Relaxed structures: TiTaSi2

In TiTaSi2, every Ti atom was replaced by V, Zr, Nb or Hf. Each began in the structure of TiTaSi2, and the atoms and the lattice relaxed within its symmetry.

HfTaSi2 (Immm), held on the lattice of TiTaSi2, relaxed in PBEsol (Quantum ESPRESSO):
{"group": "Immm", "cell": {"a": 3.533, "b": 4.481, "c": 7.483}, "sites": [["Hf", "2b", 0, 0.5, 0.5], ["Si", "4i", 0, 0, 0.2525], ["Ta", "2d", 0, 0.5, 0]]}
